Monoclinic Cu4Ge2SeSTe4 from first principles

This crystal was modelled from Cu2GeSeTe2 (Imm2) by replacing 50% of the Se by S in an ordered pattern.

The geometry is from r2SCAN (our DFT code, 500 eV cutoff) under symmetry constraints. Single-point runs followed with the hybrid HSE06 (our DFT code). Values from PBEsol (our DFT code) and the machine-learned potential PET-OMAD-S follow a separate relaxation.

Computing times, on virtual CPUs of a shared AMD EPYC server
Method | k-points | One run
r2SCAN (our DFT code) | 5×5×5 | 4.6 min on 1 CPU
r2SCAN (VASP) | 5×5×5 | not given
PBEsol (our DFT code) | 5×5×5 | 2.8 min on 1 CPU
r2SCAN+SOC (our DFT code) | 5×5×5 | 2.4 min on 4 CPUs
HSE06 (our DFT code) | 5×5×5 | 2 min on 8 CPUs
HSE12s (our DFT code) | 5×5×5 | 2 min on 8 CPUs
PET-OMAD-S | n/a | under 1 s on 1 CPU
One run is the wall time to compute the 12-atom cell from scratch, at fixed geometry with those k-points, plus any analysis of its bands, orbitals and charges, which differs between methods.

The formation energy's elemental references include the S8 molecule. HSE06 tends to make a metal's bands too wide and its moments too large, so a GGA is often nearer to measurement. The density of states is a broadened average over interpolated bands, and can be 20% or more from the value at the Fermi level itself.

Formation energy (eV/atom): r2SCAN gives −0.167, PBEsol gives −0.113, PET-OMAD-S gives −0.105
Volume per atom (Å³): r2SCAN gives 24.39, PBEsol gives 23.82, PET-OMAD-S gives 23.96
Bulk modulus (GPa): PET-OMAD-S gives 60
Density of states within 0.4 eV of E_F (states/eV per atom): r2SCAN gives 0.29, HSE06 gives 0.19, PBEsol gives 0.30

It has no band gap in r2SCAN, and the states at the Fermi level are mainly Te p and Cu d. It has none in HSE06 or HSE12s either.

At 0 K, PET-OMAD-S finds no imaginary vibration in a supercell of 48 atoms.

The crystal is monoclinic (Cm). Its primitive cell in fractional coordinates:
a, b, c = 7.035, 7.035, 7.099 Å; α, β, γ = 119.7°, 81.94°, 106.44°
Cu 0.9939 0.6544 0.2994
Cu 0.5012 0.1603 0.3197
Cu 0.5012 0.8406 0.6803
Cu 0.9939 0.355 0.7006
Ge 0.0055 0.9822 0
Ge 0.5176 0.4952 0
S 0.8753 0.6221 0
Se 0.3815 0.1201 0
Te 0.3713 0.4567 0.6611
Te 0.8755 0.9556 0.6569
Te 0.3713 0.7956 0.3389
Te 0.8755 0.2988 0.3431